Relaxed structures: InGa3As3Sb

In InGa3As3Sb, a fraction x of the Ga atoms was replaced by Al. Every composition used one cell of 8 atoms with 3 of these sites, and the atoms and the lattice relaxed.

InGa3As3Sb (Cm), relaxed in r2SCAN:
{"group": "Cm", "cell": {"a": 13.838, "b": 4.164, "c": 7.219, "beta": 99.98}, "sites": [["As", "2a", 0.1982, 0.5, 0.5665], ["As", "2a", 0.4328, 0.5, 0.3008], ["As", "2a", 0.4344, 0, 0.8202], ["Ga", "2a", 0.253, 0.5, 0.2609], ["Ga", "2a", 0.2545, 0, 0.7429], ["Ga", "2a", 0.4896, 0.5, 0.9974], ["In", "2a", 0.0037, 0.5, 0.5], ["Sb", "2a", 0.1838, 0, 0.0613]]}

InGa3As3Sb (Cm), relaxed in PBEsol:
{"group": "Cm", "cell": {"a": 13.806, "b": 4.154, "c": 7.202, "beta": 99.99}, "sites": [["As", "2a", 0.198, 0.5, 0.5667], ["As", "2a", 0.4329, 0.5, 0.301], ["As", "2a", 0.4345, 0, 0.8199], ["Ga", "2a", 0.253, 0.5, 0.2611], ["Ga", "2a", 0.2544, 0, 0.7429], ["Ga", "2a", 0.4896, 0.5, 0.9972], ["In", "2a", 0.0038, 0.5, 0.5001], ["Sb", "2a", 0.1838, 0, 0.061]]}

InAlGa2As3Sb (Cm), relaxed in r2SCAN:
{"group": "Cm", "cell": {"a": 13.865, "b": 4.166, "c": 7.212, "beta": 99.99}, "sites": [["Al", "2a", 0.4886, 0.5, 0.9966], ["As", "2a", 0.1982, 0.5, 0.5665], ["As", "2a", 0.433, 0.5, 0.301], ["As", "2a", 0.4345, 0, 0.8205], ["Ga", "2a", 0.2535, 0.5, 0.2609], ["Ga", "2a", 0.2546, 0, 0.7429], ["In", "2a", 0.0039, 0.5, 0.5001], ["Sb", "2a", 0.1838, 0, 0.0614]]}

InAlGa2As3Sb (Cm), relaxed in PBEsol:
{"group": "Cm", "cell": {"a": 13.829, "b": 4.158, "c": 7.193, "beta": 100.01}, "sites": [["Al", "2a", 0.4887, 0.5, 0.9963], ["As", "2a", 0.1979, 0.5, 0.5668], ["As", "2a", 0.433, 0.5, 0.3015], ["As", "2a", 0.4346, 0, 0.8198], ["Ga", "2a", 0.2533, 0.5, 0.2612], ["Ga", "2a", 0.2545, 0, 0.7429], ["In", "2a", 0.004, 0.5, 0.5], ["Sb", "2a", 0.1839, 0, 0.0615]]}

InAl3As3Sb (Cm), relaxed in r2SCAN (doubtful: two programs disagree under PBEsol):
{"group": "Cm", "cell": {"a": 13.868, "b": 4.174, "c": 7.23, "beta": 100.01}, "sites": [["Al", "2a", 0.2535, 0.5, 0.2623], ["Al", "2a", 0.2544, 0, 0.7412], ["Al", "2a", 0.489, 0.5, 0.9966], ["As", "2a", 0.1984, 0.5, 0.5673], ["As", "2a", 0.4331, 0.5, 0.301], ["As", "2a", 0.4341, 0, 0.8207], ["In", "2a", 0.0039, 0.5, 0.5007], ["Sb", "2a", 0.1836, 0, 0.0603]]}

InAl3As3Sb (Cm), relaxed in PBEsol (doubtful: two programs disagree under PBEsol):
{"group": "Cm", "cell": {"a": 13.835, "b": 4.167, "c": 7.213, "beta": 100.03}, "sites": [["Al", "2a", 0.2534, 0.5, 0.2624], ["Al", "2a", 0.2543, 0, 0.7412], ["Al", "2a", 0.489, 0.5, 0.9964], ["As", "2a", 0.198, 0.5, 0.5676], ["As", "2a", 0.4333, 0.5, 0.3016], ["As", "2a", 0.4343, 0, 0.8201], ["In", "2a", 0.0039, 0.5, 0.5005], ["Sb", "2a", 0.1836, 0, 0.0603]]}
